Relaxed structures: La2RuAlO6

A uniaxial stress strained La2RuAlO6 along [001]. Positive strain is tensile. The atoms and the rest of the lattice relaxed, so that the only stress is the imposed one.

La2RuAlO6 (I4/m), -2.4% uniaxial strain along [001], spin-polarized, relaxed in PBE:
{"group": "I4/m", "cell": {"a": 5.535, "c": 7.692}, "sites": [["Al", "2a", 0, 0, 0], ["La", "4d", 0, 0.5, 0.25], ["O", "4e", 0, 0, 0.2406], ["O", "8h", 0.1894, 0.2915, 0], ["Ru", "2b", 0, 0, 0.5]]}

La2RuAlO6 (I4/m), -1.2% uniaxial strain along [001], spin-polarized, relaxed in PBE:
{"group": "I4/m", "cell": {"a": 5.513, "c": 7.787}, "sites": [["Al", "2a", 0, 0, 0], ["La", "4d", 0, 0.5, 0.25], ["O", "4e", 0, 0, 0.2413], ["O", "8h", 0.1876, 0.2925, 0], ["Ru", "2b", 0, 0, 0.5]]}

La2RuAlO6 (I4/m), +1.2% uniaxial strain along [001], spin-polarized, relaxed in PBE:
{"group": "I4/m", "cell": {"a": 5.466, "c": 7.976}, "sites": [["Al", "2a", 0, 0, 0], ["La", "4d", 0, 0.5, 0.25], ["O", "4e", 0, 0, 0.242], ["O", "8h", 0.1853, 0.2942, 0], ["Ru", "2b", 0, 0, 0.5]]}

La2RuAlO6 (I4/m), +2.4% uniaxial strain along [001], spin-polarized, relaxed in PBE:
{"group": "I4/m", "cell": {"a": 5.443, "c": 8.071}, "sites": [["Al", "2a", 0, 0, 0], ["La", "4d", 0, 0.5, 0.25], ["O", "4e", 0, 0, 0.2424], ["O", "8h", 0.184, 0.2952, 0], ["Ru", "2b", 0, 0, 0.5]]}

La2RuAlO6 (I4/m), +2.4% uniaxial strain along [001], other dimensions held, spin-polarized, relaxed in PBE:
{"group": "I4/m", "cell": {"a": 5.489, "c": 8.071}, "sites": [["Al", "2a", 0, 0, 0], ["La", "4d", 0, 0.5, 0.25], ["O", "4e", 0, 0, 0.2424], ["O", "8h", 0.1841, 0.2954, 0], ["Ru", "2b", 0, 0, 0.5]]}
